Crystal record: La2CoFeO6 (P4/mmm)

La2CoFeO6 was derived from La2CrFeO6 (P4/mmm; itself made from LaCrO3 by substitution) by replacing Cr by Co.

VASP relaxed the cell in PBE, with PBE PAW potentials (O, Fe, Co, La), a 520 eV cutoff, Gaussian smearing of 0.1 eV. A copy was also relaxed with the machine-learned potential SevenNet-l3i5.

Computing times, on virtual CPUs of a shared server
Method | k-points | One run
PBE (VASP) | 8×8×4 | 3 min on 4 CPUs
SevenNet-l3i5 | n/a | 1 s on 1 CPU
One run is the wall time to compute the 10-atom cell from scratch, at fixed geometry with those k-points, plus any analysis of its bands, orbitals and charges, which differs between methods.

A machine-learned potential finds that this structure, once disturbed, distorts and gains at least 60 meV per atom. The density of states is a broadened average over interpolated bands, and can be 20% or more from the value at the Fermi level itself. PBE often misses the gap of magnetic compounds like this one. The spins were started parallel, and another order may lie lower.

Method | Formation energy (eV/atom) | Spin moment per atom (μB) | Volume per atom (Å³) | Density of states at E_F (states/eV per atom)
PBE | −2.311 | 0.45 | 11.43 | 0.55
SevenNet-l3i5 | n/a | n/a | 11.90 | n/a

It has no band gap in PBE, and the states at the Fermi level are mainly Co d and Fe d.

A sample of this composition has been made, with a cell that fits R-3c (Haripriya et al., 2019).

At 0 K, SevenNet-l3i5 finds it unstable, with imaginary vibration at the zone centre (down to 25i cm⁻¹).

data_La2CoFeO6
_symmetry_space_group_name_H-M 'P4/mmm'
_symmetry_Int_Tables_number 123
_cell_length_a 3.869
_cell_length_b 3.869
_cell_length_c 7.636
_cell_angle_alpha 90
_cell_angle_beta 90
_cell_angle_gamma 90
loop_
_atom_site_label
_atom_site_fract_x
_atom_site_fract_y
_atom_site_fract_z
O1 0 0.5 0
O2 0 0 0.2507
O3 0 0.5 0.5
Co1 0 0 0.5
Fe1 0 0 0
La1 0.5 0.5 0.2576